Relaxed structures from a DFT study of interstitial Ti in Y2O3 (Ia-3)

They can include metastable forms and reference structures, such as a clean host or a free molecule. Learned potentials proposed many of the starting structures, and made any amorphous part.

A periodic cell (O96TiY64, charge -1, atomic moments summing to 1.4 μB), relaxed in r2SCAN:
161
Lattice="-10.6087 -10.6087 0 -10.6087 0 -10.6087 0 -10.6087 -10.6087" pbc="T T T"
Y -15.94 -15.936 -21.202
O -12.109 -11.988 -20.172
O -14.901 -14.441 -19.84
O -17.303 -16.955 -19.673
Y -13.63 -15.917 -18.555
Y -12.953 -10.616 -18.545
Y -15.93 -13.269 -18.209
Y -10.636 -7.96 -18.19
O -17.299 -14.881 -17.377
O -14.561 -11.678 -17.367
O -9.245 -9.565 -17.391
O -16.965 -19.728 -17.256
O -14.884 -17.421 -17.282
O -11.661 -12.102 -17.284
O -14.431 -14.551 -16.951
O -19.734 -17.296 -16.929
O -12.115 -9.24 -16.945
Y -13.296 -18.224 -15.904
Y -15.932 -15.936 -15.902
Y -10.646 -15.918 -15.883
Y -13.272 -12.925 -15.907
Y -10.623 -10.613 -15.903
Y -5.316 -10.613 -15.887
Y -7.974 -8.311 -15.889
Y -10.605 -5.298 -15.888
Y -18.519 -13.575 -15.825
Y -16.016 -10.711 -15.796
O -17.425 -17.324 -14.861
O -9.134 -11.976 -14.853
O -14.433 -19.848 -14.845
O -12.132 -14.534 -14.839
O -14.42 -9.262 -14.826
O -11.72 -17.414 -14.516
O -16.927 -14.529 -14.508
O -14.792 -12.137 -14.495
O -9.587 -9.118 -14.517
O -11.661 -6.8 -14.513
O -14.561 -16.973 -14.404
O -19.851 -14.874 -14.381
O -9.272 -14.831 -14.392
O -11.979 -11.641 -14.408
O -6.699 -9.581 -14.396
Y -15.934 -18.574 -13.588
Y -10.642 -13.246 -13.584
Y -12.931 -5.307 -13.254
Y -18.228 -15.928 -13.246
Y -12.971 -15.893 -13.244
Y -13.592 -10.634 -13.23
Y -8.319 -10.611 -13.241
Y -3.033 -10.626 -13.234
Y -10.763 -18.592 -12.911
Y -5.313 -13.264 -12.902
Y -15.998 -13.209 -12.945
Y -10.622 -7.959 -12.895
O -12.037 -20.206 -12.058
O -9.232 -17.055 -12.103
O -14.559 -14.844 -12.103
O -6.699 -11.655 -12.09
O -11.985 -9.573 -12.073
O -9.252 -6.355 -12.082
O -11.663 -14.427 -11.969
O -20.175 -12.146 -11.979
O -9.581 -12.109 -11.969
O -17.309 -11.641 -11.963
O -4.285 -9.119 -11.962
O -6.358 -6.804 -11.991
O -11.684 -3.821 -11.969
O -14.839 -9.112 -11.938
O -12.152 -17.288 -11.626
O -17.435 -14.533 -11.645
O -6.797 -14.516 -11.604
O -14.445 -11.975 -11.62
O -3.841 -12.001 -11.628
O -9.131 -9.239 -11.634
O -12.121 -6.687 -11.633
Y -15.923 -15.901 -10.617
Y -10.63 -15.921 -10.598
Y -13.29 -13.604 -10.6
Y -18.569 -12.939 -10.554
Y -7.972 -12.908 -10.583
Y -21.203 -10.614 -10.616
Y -15.929 -10.607 -10.57
Y -10.618 -10.616 -10.582
Y -5.327 -10.594 -10.577
Y -13.254 -8.306 -10.571
Y -2.701 -8.308 -10.55
Y -7.969 -7.606 -10.598
Y -10.609 -5.304 -10.583
Y -13.28 -3.005 -10.593
Y -7.988 -18.246 -10.448
O -9.129 -14.546 -9.56
O -14.445 -6.693 -9.558
O -12.117 -11.996 -9.545
O -17.424 -9.238 -9.489
O -6.826 -9.224 -9.549
O -3.842 -6.677 -9.538
O -9.131 -3.944 -9.527
O -9.609 -17.387 -9.18
O -14.876 -14.416 -9.214
O -16.963 -12.099 -9.176
O -6.353 -12.111 -9.236
O -11.665 -9.133 -9.209
O -1.044 -9.124 -9.218
O -9.589 -6.812 -9.213
O -6.708 -6.304 -9.199
O -11.992 -14.881 -9.107
O -9.25 -11.672 -9.103
O -14.541 -9.562 -9.072
O -3.953 -9.566 -9.085
O -12.01 -4.264 -9.101
O -9.245 -1.042 -9.096
Y -10.621 -13.268 -8.27
Y -15.916 -7.969 -8.261
Y -10.616 -2.668 -8.284
Y -5.393 -7.905 -8.226
Y -7.616 -10.637 -7.95
Y -8.322 -15.886 -7.904
Y -18.234 -10.628 -7.914
Y -12.925 -10.62 -7.931
Y -8.271 -5.372 -7.889
Y -3.006 -5.309 -7.933
Y -10.649 -7.945 -7.599
Y -5.309 -2.656 -7.585
O -14.542 -11.654 -6.767
O -9.243 -9.55 -6.819
O -12.036 -6.339 -6.778
O -1.372 -6.342 -6.771
O -6.716 -4.187 -6.792
O -9.576 -14.417 -6.655
O -11.665 -12.092 -6.658
O -6.298 -9.27 -6.682
O -4.201 -6.819 -6.67
O -9.594 -3.821 -6.65
O -6.83 -12.038 -6.403
O -12.128 -9.225 -6.331
O -9.249 -6.681 -6.32
O -3.847 -3.948 -6.326
O -6.809 -1.361 -6.305
Y -7.875 -8.219 -5.51
Y -5.414 -5.395 -5.361
Y -13.283 -12.928 -5.288
Y -10.616 -10.569 -5.277
Y -2.655 -7.628 -5.294
Y -7.986 -2.976 -5.302
O -9.261 -12.031 -4.317
O -1.51 -3.93 -4.248
O -6.871 -6.699 -4.077
O -9.479 -9.088 -3.886
O -6.383 -3.805 -3.922
O -4.282 -1.504 -3.905
O -12.029 -11.634 -3.795
O -6.724 -9.399 -3.755
O -3.928 -6.338 -3.827
Y -10.653 -13.27 -2.992
Y -5.175 -7.953 -2.952
Y -8.232 -10.83 -2.735
Ti -7.984 -7.973 -2.635
Y -7.655 -5.167 -2.621
O -3.955 -4.289 -1.48
O -6.462 -6.838 -1.361
O -9.096 -9.215 -1.116

A periodic cell (O96TiY64, charge +1, atomic moments summing to 2.6 μB), relaxed in r2SCAN:
161
Lattice="-10.6087 -10.6087 0 -10.6087 0 -10.6087 0 -10.6087 -10.6087" pbc="T T T"
O -12.136 -12.011 -20.076
O -14.772 -14.386 -19.815
O -17.284 -16.937 -19.722
Y -13.589 -16.061 -18.573
Ti -13.261 -13.261 -18.565
Y -12.933 -10.46 -18.557
Y -16.062 -13.269 -18.237
Y -10.594 -7.941 -18.213
O -17.314 -14.895 -17.387
O -14.511 -11.75 -17.44
O -9.238 -9.583 -17.408
O -16.967 -19.721 -17.295
O -14.864 -17.431 -17.286
O -11.751 -12.135 -17.315
O -14.387 -14.51 -17.054
O -19.729 -17.298 -16.952
O -12.083 -9.207 -16.93
Y -13.248 -18.242 -15.894
Y -15.902 -15.915 -15.915
Y -18.58 -13.612 -15.898
Y -10.611 -10.62 -15.91
Y -7.963 -8.305 -15.911
Y -13.27 -12.932 -15.765
O -14.43 -19.836 -14.875
O -17.396 -17.284 -14.89
O -9.119 -11.993 -14.874
O -14.419 -9.237 -14.888
O -12.1 -14.551 -14.832
O -11.646 -17.412 -14.53
O -16.938 -14.418 -14.542
O -14.896 -12.083 -14.512
O -9.586 -9.125 -14.542
O -11.649 -6.793 -14.528
O -14.528 -16.952 -14.424
O -19.832 -14.873 -14.424
O -9.226 -14.876 -14.413
O -11.982 -11.657 -14.395
O -6.692 -9.561 -14.425
Y -15.922 -18.562 -13.612
Y -10.591 -13.273 -13.583
Y -18.216 -15.914 -13.267
Y -8.309 -10.599 -13.263
Y -3.001 -10.595 -13.281
Y -12.909 -5.319 -13.275
Y -12.912 -15.926 -13.24
Y -13.613 -10.593 -13.246
Y -10.6 -18.568 -12.909
Y -15.92 -13.258 -12.903
Y -5.323 -13.248 -12.938
Y -10.607 -7.95 -12.912
O -11.994 -20.178 -12.097
O -9.221 -16.96 -12.096
O -14.533 -14.865 -12.105
O -17.299 -11.648 -12.097
O -6.687 -11.645 -12.108
O -11.991 -9.554 -12.105
O -9.238 -6.327 -12.092
O -11.642 -14.425 -11.973
O -20.193 -12.103 -11.979
O -9.571 -12.091 -11.99
O -14.874 -9.12 -11.994
O -4.268 -9.109 -11.991
O -6.352 -6.791 -11.996
O -11.626 -3.829 -12.009
O -17.41 -14.53 -11.662
O -3.814 -11.97 -11.689
O -9.122 -9.221 -11.655
O -12.092 -17.294 -11.646
O -6.794 -14.528 -11.648
O -14.42 -11.984 -11.649
O -12.103 -6.675 -11.634
Y -13.253 -2.98 -10.757
Y -7.951 -18.216 -10.61
Y -15.913 -15.904 -10.613
Y -10.605 -15.912 -10.6
Y -5.303 -15.901 -10.611
Y -13.257 -13.602 -10.606
Y -18.551 -12.909 -10.623
Y -7.978 -12.912 -10.622
Y -15.911 -10.611 -10.606
Y -10.617 -10.604 -10.608
Y -5.307 -10.606 -10.611
Y -0.012 -10.606 -10.606
Y -13.263 -8.314 -10.615
Y -2.665 -8.278 -10.627
Y -7.959 -7.604 -10.618
Y -10.606 -5.302 -10.597
O -9.112 -14.532 -9.561
O -12.106 -11.983 -9.564
O -17.402 -9.223 -9.569
O -6.804 -9.226 -9.572
O -14.439 -6.705 -9.591
O -3.817 -6.668 -9.575
O -9.091 -3.931 -9.559
O -9.555 -17.409 -9.226
O -14.869 -14.416 -9.233
O -16.953 -12.102 -9.233
O -6.385 -12.099 -9.247
O -11.656 -9.112 -9.227
O -1.049 -9.091 -9.235
O -9.57 -6.793 -9.224
O -11.984 -14.868 -9.111
O -9.244 -11.642 -9.121
O -14.538 -9.568 -9.115
O -3.943 -9.528 -9.117
O -6.686 -6.342 -9.125
O -12.011 -4.163 -9.082
O -9.208 -1.017 -9.134
Y -10.611 -13.256 -8.298
Y -15.929 -7.971 -8.308
Y -5.318 -7.935 -8.305
Y -10.461 -2.644 -8.284
Y -8.314 -15.919 -7.954
Y -18.208 -10.602 -7.958
Y -12.919 -10.61 -7.952
Y -7.634 -10.59 -7.969
Y -2.994 -5.302 -7.96
Y -8.279 -5.322 -7.943
Y -10.595 -7.977 -7.607
Y -5.303 -2.656 -7.614
O -14.538 -11.653 -6.801
O -9.228 -9.571 -6.787
O -11.971 -6.385 -6.795
O -1.375 -6.344 -6.797
O -6.67 -4.27 -6.791
O -9.569 -14.419 -6.679
O -11.653 -12.105 -6.679
O -6.344 -9.119 -6.689
O -4.257 -6.801 -6.685
O -9.529 -3.813 -6.666
O -6.822 -11.981 -6.354
O -6.801 -1.381 -6.352
O -12.097 -9.244 -6.337
O -9.109 -6.687 -6.341
O -3.808 -3.929 -6.348
Y -10.612 -15.91 -5.307
Y -13.265 -12.919 -5.306
Y -15.918 -10.609 -5.312
Y -10.609 -10.617 -5.3
Y -5.307 -10.61 -5.316
Y -7.954 -8.308 -5.295
Y -2.65 -7.598 -5.297
Y -10.607 -5.307 -5.301
Y -5.296 -5.308 -5.304
Y -7.936 -3.001 -5.291
O -9.112 -11.991 -4.25
O -6.792 -6.692 -4.257
O -1.493 -3.928 -4.264
O -9.562 -9.121 -3.917
O -6.342 -3.821 -3.922
O -4.271 -1.487 -3.939
O -11.99 -11.656 -3.807
O -6.676 -9.586 -3.821
O -3.922 -6.358 -3.808
Y -10.602 -13.263 -3.01
Y -5.307 -7.962 -3.001
Y -8.306 -10.607 -2.646
Y -7.605 -5.313 -2.649
O -3.932 -4.255 -1.517
O -6.327 -6.787 -1.371
O -9.126 -9.237 -1.023

A periodic cell (O96TiY64, charge +3, atomic moments summing to 0.9 μB), relaxed in r2SCAN:
161
Lattice="-10.6087 -10.6087 0 -10.6087 0 -10.6087 0 -10.6087 -10.6087" pbc="T T T"
O -12.272 -12.042 -20.011
O -14.627 -14.078 -19.758
O -17.273 -16.909 -19.739
Y -13.55 -16.103 -18.56
Ti -13.261 -13.261 -18.565
Y -12.972 -10.418 -18.571
Y -16.158 -13.258 -18.228
Y -10.588 -7.955 -18.213
O -14.509 -11.839 -17.57
O -17.296 -14.915 -17.383
O -11.894 -12.443 -17.373
O -9.249 -9.612 -17.392
O -16.968 -19.705 -17.3
O -14.851 -17.412 -17.291
O -14.25 -14.479 -17.12
O -19.731 -17.312 -16.954
O -12.092 -9.273 -16.921
Y -13.24 -18.248 -15.886
Y -15.909 -15.942 -15.895
Y -18.591 -13.623 -15.881
Y -10.582 -10.595 -15.857
Y -7.955 -8.307 -15.911
Y -13.317 -12.969 -15.661
O -14.433 -19.829 -14.879
O -17.387 -17.282 -14.9
O -9.126 -11.993 -14.873
O -14.431 -9.245 -14.901
O -12.116 -14.559 -14.814
O -11.641 -17.407 -14.532
O -16.92 -14.424 -14.548
O -14.93 -12.066 -14.514
O -9.596 -9.138 -14.542
O -11.648 -6.808 -14.527
O -14.527 -16.952 -14.425
O -19.828 -14.884 -14.427
O -9.229 -14.87 -14.416
O -11.997 -11.664 -14.421
O -6.694 -9.557 -14.424
Y -15.922 -18.566 -13.606
Y -10.589 -13.28 -13.576
Y -18.211 -15.916 -13.263
Y -8.296 -10.605 -13.255
Y -2.996 -10.585 -13.302
Y -12.899 -5.338 -13.286
Y -12.917 -15.936 -13.22
Y -13.622 -10.575 -13.236
Y -10.599 -18.564 -12.916
Y -15.93 -13.257 -12.888
Y -5.324 -13.242 -12.947
Y -10.604 -7.95 -12.902
O -11.994 -20.178 -12.097
O -9.218 -16.964 -12.098
O -14.535 -14.858 -12.109
O -6.683 -11.651 -12.106
O -17.302 -11.637 -12.095
O -11.997 -9.547 -12.111
O -9.236 -6.322 -12.082
O -11.64 -14.428 -11.969
O -20.21 -12.097 -11.974
O -9.574 -12.089 -11.995
O -14.873 -9.105 -11.995
O -4.272 -9.114 -11.99
O -6.356 -6.792 -11.997
O -11.591 -3.847 -12.008
O -17.416 -14.527 -11.664
O -14.421 -11.976 -11.656
O -3.796 -11.963 -11.708
O -9.118 -9.223 -11.663
O -12.088 -17.301 -11.643
O -6.787 -14.528 -11.649
O -12.09 -6.667 -11.621
Y -13.204 -2.943 -10.861
Y -10.613 -21.188 -10.627
Y -7.958 -18.214 -10.611
Y -15.91 -15.904 -10.611
Y -10.607 -15.914 -10.596
Y -13.257 -13.599 -10.6
Y -18.539 -12.898 -10.641
Y -7.994 -12.919 -10.626
Y -15.907 -10.602 -10.602
Y -10.623 -10.604 -10.607
Y -5.315 -10.606 -10.621
Y -13.26 -8.304 -10.615
Y -2.673 -8.274 -10.636
Y -7.953 -7.612 -10.618
Y -10.575 -5.323 -10.604
O -9.109 -14.538 -9.557
O -12.107 -11.979 -9.564
O -17.4 -9.209 -9.568
O -6.799 -9.232 -9.578
O -3.819 -6.673 -9.574
O -14.43 -6.64 -9.601
O -9.08 -3.936 -9.562
O -9.553 -17.425 -9.222
O -14.869 -14.42 -9.236
O -16.963 -12.092 -9.236
O -6.403 -12.111 -9.247
O -11.659 -9.103 -9.232
O -1.062 -9.109 -9.232
O -9.565 -6.792 -9.222
O -11.98 -14.872 -9.108
O -9.249 -11.643 -9.127
O -14.539 -9.534 -9.115
O -3.951 -9.531 -9.113
O -6.686 -6.346 -9.127
O -9.226 -0.997 -9.139
O -12.012 -4.074 -8.952
Y -10.616 -13.257 -8.293
Y -15.934 -7.958 -8.309
Y -5.323 -7.926 -8.303
Y -10.364 -2.655 -8.294
Y -8.323 -15.93 -7.955
Y -18.198 -10.591 -7.958
Y -12.923 -10.608 -7.953
Y -7.651 -10.577 -7.98
Y -2.99 -5.304 -7.961
Y -8.262 -5.335 -7.933
Y -10.589 -7.986 -7.611
Y -5.297 -2.656 -7.62
O -14.541 -11.65 -6.806
O -9.227 -9.567 -6.787
O -11.962 -6.381 -6.8
O -1.374 -6.379 -6.799
O -6.664 -4.269 -6.787
O -9.558 -14.429 -6.678
O -11.652 -12.102 -6.678
O -6.348 -9.121 -6.692
O -4.253 -6.81 -6.681
O -9.509 -3.802 -6.667
O -6.833 -11.976 -6.351
O -6.804 -1.374 -6.357
O -12.093 -9.239 -6.339
O -9.114 -6.681 -6.335
O -3.805 -3.934 -6.35
Y -13.265 -12.922 -5.313
Y -15.914 -10.608 -5.318
Y -10.612 -10.617 -5.302
Y -5.338 -10.59 -5.309
Y -7.96 -8.3 -5.296
Y -2.653 -7.608 -5.298
Y -10.598 -5.307 -5.293
Y -5.29 -5.308 -5.307
Y -0.006 -5.311 -5.311
Y -7.918 -2.994 -5.287
O -6.794 -6.689 -4.25
O -1.492 -3.937 -4.258
O -9.105 -11.994 -4.249
O -9.557 -9.12 -3.916
O -6.339 -3.823 -3.918
O -4.272 -1.484 -3.944
O -11.987 -11.663 -3.805
O -6.677 -9.591 -3.832
O -3.916 -6.365 -3.803
Y -10.591 -13.265 -3.025
Y -5.308 -7.962 -3.011
Y -8.311 -10.605 -2.65
Y -7.616 -5.308 -2.659
O -3.916 -4.249 -1.492
O -6.316 -6.775 -1.372
O -9.135 -9.239 -1.014
Y -5.331 -5.317 -0.057

A periodic cell (O96TiY64, charge +4), relaxed in r2SCAN:
161
Lattice="-10.6087 -10.6087 0 -10.6087 0 -10.6087 0 -10.6087 -10.6087" pbc="T T T"
Y -15.88 -15.89 -21.152
O -12.086 -11.981 -20.199
O -14.895 -14.436 -19.846
O -17.293 -16.974 -19.723
Y -13.601 -15.906 -18.555
Y -12.908 -10.606 -18.562
Y -15.915 -13.264 -18.213
Y -10.627 -7.955 -18.204
O -17.306 -14.856 -17.425
O -14.541 -11.627 -17.39
O -9.238 -9.554 -17.417
O -16.947 -19.734 -17.276
O -14.879 -17.392 -17.3
O -11.663 -12.097 -17.305
O -19.732 -17.28 -16.98
O -14.425 -14.521 -16.967
O -12.121 -9.216 -16.969
Y -13.307 -18.225 -15.94
Y -15.927 -15.91 -15.913
Y -10.623 -15.899 -15.926
Y -18.566 -13.622 -15.931
Y -13.251 -12.921 -15.921
Y -15.846 -10.641 -15.937
Y -10.609 -10.595 -15.916
Y -5.304 -10.606 -15.902
Y -7.953 -8.29 -15.909
O -14.412 -19.843 -14.86
O -17.414 -17.281 -14.87
O -12.104 -14.532 -14.88
O -9.128 -11.97 -14.881
O -14.419 -9.228 -14.851
O -11.715 -17.412 -14.567
O -16.968 -14.409 -14.542
O -14.872 -12.094 -14.533
O -9.566 -9.108 -14.545
O -11.677 -6.79 -14.546
O -14.553 -16.944 -14.433
O -19.85 -14.845 -14.428
O -9.262 -14.808 -14.413
O -11.996 -11.644 -14.433
O -6.676 -9.563 -14.415
Y -15.919 -18.558 -13.596
Y -10.636 -13.215 -13.601
Y -18.232 -15.916 -13.257
Y -12.956 -15.875 -13.289
Y -8.293 -10.603 -13.267
Y -3.016 -10.624 -13.262
Y -12.9 -5.286 -13.262
Y -7.674 -15.639 -13.247
Y -13.569 -10.644 -13.236
Y -10.885 -18.576 -12.978
Y -15.888 -13.305 -12.923
Y -5.272 -13.245 -12.899
Y -10.606 -7.96 -12.928
O -9.154 -17.207 -12.427
O -11.967 -20.231 -12.083
O -14.529 -14.876 -12.091
O -17.261 -11.713 -12.11
O -6.675 -11.673 -12.097
O -11.973 -9.574 -12.091
O -9.241 -6.347 -12.109
O -11.653 -14.425 -11.991
O -20.156 -12.103 -11.988
O -9.557 -12.11 -11.982
O -14.811 -9.107 -11.956
O -4.239 -9.12 -11.979
O -6.351 -6.802 -11.979
O -11.666 -3.792 -12.001
O -12.107 -17.29 -11.672
O -9.112 -9.237 -11.654
O -12.113 -6.675 -11.664
O -6.779 -14.553 -11.594
O -17.396 -14.55 -11.642
O -14.42 -11.987 -11.644
O -3.812 -12.001 -11.646
Y -10.678 -15.877 -10.587
Y -13.274 -13.599 -10.603
Y -18.54 -12.953 -10.572
Y -7.958 -12.896 -10.593
Y -15.901 -10.621 -10.596
Y -10.598 -10.609 -10.611
Y -5.306 -10.607 -10.61
Y -13.218 -8.294 -10.584
Y -2.668 -8.319 -10.576
Y -7.964 -7.62 -10.615
Y -10.612 -5.304 -10.622
Y -5.307 -5.315 -10.608
Y -13.258 -3.005 -10.611
Y -10.633 -0.067 -10.575
Y -7.97 -18.281 -10.34
O -9.137 -14.552 -9.612
O -12.1 -11.998 -9.557
O -14.428 -6.685 -9.567
O -3.795 -6.694 -9.555
O -9.13 -3.917 -9.573
O -17.415 -9.26 -9.506
O -6.793 -9.238 -9.544
O -9.625 -17.386 -9.254
O -14.862 -14.422 -9.219
O -16.949 -12.101 -9.23
O -6.343 -12.101 -9.216
O -11.646 -9.127 -9.224
O -0.999 -9.135 -9.25
O -9.578 -6.785 -9.248
O -11.983 -14.893 -9.134
O -9.219 -11.663 -9.099
O -14.535 -9.573 -9.116
O -3.911 -9.571 -9.116
O -6.678 -6.357 -9.107
O -12.001 -4.25 -9.12
O -9.229 -1.042 -9.123
Y -10.609 -13.256 -8.312
Y -15.878 -7.982 -8.265
Y -5.289 -7.955 -8.321
Y -10.617 -2.662 -8.296
Y -12.924 -10.614 -7.969
Y -7.595 -10.642 -7.972
Y -8.297 -5.277 -8.002
Y -3.008 -5.304 -7.962
Y -8.321 -15.879 -7.943
Y -18.228 -10.633 -7.913
Y -10.647 -7.928 -7.65
Y -5.3 -2.64 -7.619
O -14.524 -11.66 -6.795
O -9.231 -9.545 -6.8
O -11.99 -6.337 -6.799
O -1.396 -6.34 -6.8
O -6.688 -4.26 -6.792
O -9.573 -14.418 -6.7
O -11.63 -12.084 -6.679
O -6.289 -9.134 -6.664
O -4.308 -6.776 -6.666
O -9.576 -3.809 -6.684
O -9.11 -6.65 -6.411
O -6.779 -11.967 -6.304
O -12.097 -9.226 -6.348
O -3.83 -3.93 -6.324
O -6.787 -1.384 -6.342
Y -7.942 -8.236 -5.582
Y -10.645 -10.631 -5.375
Y -13.267 -12.906 -5.304
Y -2.64 -7.592 -5.339
Y -0.001 -5.303 -5.305
Y -5.284 -5.235 -5.339
Y -7.985 -2.958 -5.342
O -9.136 -11.962 -4.321
O -1.496 -3.909 -4.269
O -7.122 -6.759 -4.011
O -6.368 -3.807 -3.926
O -4.25 -1.509 -3.914
O -11.97 -11.605 -3.833
O -9.313 -8.78 -3.849
O -3.949 -6.288 -3.832
O -6.763 -9.311 -3.489
Y -10.644 -13.274 -3.017
Y -5.035 -7.941 -2.934
Y -8.238 -10.881 -2.665
Ti -7.962 -7.954 -2.659
O -6.6 -7.112 -1.458
O -3.945 -4.304 -1.475
O -8.792 -9.151 -1.299

A periodic cell (O48TiY32, charge +2, atomic moments summing to 1.9 μB), relaxed in r2SCAN:
81
Lattice="0 0 -10.6087 0 10.6087 0 10.6087 0 0" pbc="T T T"
Ti 5.291 2.673 -10.602
Y 5.244 5.528 -10.579
Y 5.345 10.428 -10.581
O 3.889 1.411 -9.706
O 6.696 3.931 -9.704
O 1.507 6.693 -9.579
O 9.082 9.261 -9.58
O 6.622 1.201 -9.182
O 9.601 1.489 -9.235
O 0.987 3.858 -9.235
O 3.966 4.144 -9.184
O 6.357 6.865 -9.239
O 4.234 9.088 -9.24
O 9.222 6.371 -9.142
O 1.367 9.585 -9.147
Y 10.6 7.978 -8.315
Y 2.975 0.002 -7.984
Y 8.284 0.031 -7.966
Y 5.293 2.67 -8.018
Y 2.307 5.311 -7.966
Y 7.613 5.34 -7.985
Y 10.601 2.672 -7.604
Y 5.294 7.975 -7.599
O 1.374 1.054 -6.823
O 9.216 4.289 -6.824
O 3.939 6.332 -6.834
O 6.651 9.618 -6.833
O 1.042 6.804 -6.722
O 9.546 9.15 -6.722
O 4.195 1.456 -6.648
O 6.393 3.885 -6.65
O 9.101 1.403 -6.366
O 1.489 3.942 -6.366
O 6.811 6.715 -6.389
O 3.78 9.237 -6.387
Y 10.604 0.008 -5.335
Y 2.598 2.317 -5.298
Y 7.993 3.03 -5.298
Y 10.595 5.336 -5.335
Y 5.325 5.375 -5.293
Y 2.626 7.624 -5.338
Y 7.964 8.326 -5.336
Y 5.263 10.575 -5.29
O 6.775 1.395 -4.294
O 3.812 3.952 -4.299
O 9.102 6.708 -4.284
O 1.487 9.244 -4.285
O 4.244 6.829 -3.961
O 6.348 9.122 -3.959
O 1.021 1.496 -3.94
O 9.568 3.85 -3.941
O 3.903 1.052 -3.826
O 6.687 4.293 -3.828
O 1.374 6.356 -3.838
O 9.217 9.596 -3.836
Y 5.293 2.675 -3.14
Y 10.599 7.975 -3.033
Y 2.3 0.009 -2.665
Y 7.62 0.018 -2.702
Y 2.972 5.325 -2.702
Y 8.288 5.335 -2.663
Y 10.597 2.673 -2.356
Y 5.293 7.974 -2.371
O 9.21 1.069 -1.521
O 1.376 4.277 -1.522
O 6.648 6.38 -1.5
O 3.941 9.573 -1.499
O 6.298 1.589 -1.37
O 4.285 3.759 -1.369
O 9.558 6.829 -1.407
O 1.031 9.124 -1.408
O 1.446 1.383 -1.058
O 9.142 3.962 -1.056
O 3.761 6.709 -1.101
O 6.828 9.245 -1.102
Y 8.12 2.33 -0.006
Y 2.467 3.015 -0.006
Y 10.603 5.369 -0.031
Y 7.984 7.638 -0.036
Y 2.606 8.314 -0.036
Y 10.593 10.585 -0.033

A periodic cell (O48TiY32, charge -2, atomic moments summing to 1.9 μB), relaxed in r2SCAN:
81
Lattice="0 0 -10.6087 0 10.6087 0 10.6087 0 0" pbc="T T T"
Y 8.016 2.355 -10.533
Y 10.572 5.222 -10.532
O 6.707 3.928 -9.612
O 1.518 6.655 -9.546
O 9.069 9.185 -9.48
O 3.533 1.354 -9.449
Ti 1.319 1.317 -9.301
O 9.745 1.352 -9.263
O 1.143 3.563 -9.262
O 1.35 9.734 -9.276
O 3.93 4.276 -9.189
O 6.41 6.813 -9.24
O 4.263 9.091 -9.196
O 6.655 1.073 -9.098
O 9.273 6.388 -9.094
Y 5.253 2.654 -8.303
Y 0.092 8.021 -8.251
Y 8.313 0.004 -7.957
Y 2.313 5.26 -7.962
Y 7.66 5.257 -8.021
Y 3.054 10.383 -7.78
Y 5.37 7.911 -7.607
Y 10.391 2.831 -7.537
O 1.349 1.152 -7.029
O 3.913 6.304 -6.835
O 6.732 9.551 -6.813
O 4.276 1.426 -6.684
O 6.301 3.778 -6.699
O 0.99 6.689 -6.69
O 9.549 9.118 -6.701
O 9.135 4.392 -6.603
O 9.087 1.417 -6.349
O 1.428 3.928 -6.339
O 6.812 6.659 -6.348
O 4.019 9.134 -6.215
Y 2.655 2.307 -5.354
Y 2.582 7.672 -5.374
Y 0.096 10.565 -5.403
Y 5.39 0.002 -5.287
Y 5.308 5.311 -5.303
Y 7.983 8.3 -5.312
Y 7.904 3.009 -5.242
Y 0 5.328 -5.225
O 3.78 3.915 -4.31
O 6.811 1.374 -4.201
O 9.101 6.704 -4.215
O 1.52 9.27 -4.215
O 1.072 1.516 -3.959
O 4.266 6.815 -3.956
O 3.929 0.994 -3.921
O 9.548 3.802 -3.886
O 6.402 9.102 -3.909
O 9.261 9.633 -3.933
O 6.657 4.268 -3.801
O 1.374 6.408 -3.808
Y 10.556 8.016 -2.97
Y 5.243 2.585 -2.942
Y 3.011 5.375 -2.708
Y 2.366 0.09 -2.598
Y 8.297 5.3 -2.633
Y 7.647 10.554 -2.597
Y 0.003 2.656 -2.307
Y 5.303 7.982 -2.316
O 9.185 1.132 -1.549
O 4.398 4.021 -1.483
O 1.416 4.267 -1.528
O 6.708 6.402 -1.512
O 3.915 9.548 -1.495
O 9.634 6.681 -1.355
O 1.139 9.058 -1.431
O 6.4 1.523 -1.34
O 9.121 3.913 -1.061
O 3.809 6.729 -1.061
O 6.679 9.264 -0.976
O 1.344 1.348 -0.9
Y 10.336 10.323 -0.295
Y 2.829 3.057 -0.238
Y 8.017 7.65 -0.059
Y 5.205 0.096 -0.048
Y 5.331 5.385 -0.004
Y 2.664 8.308 0.001
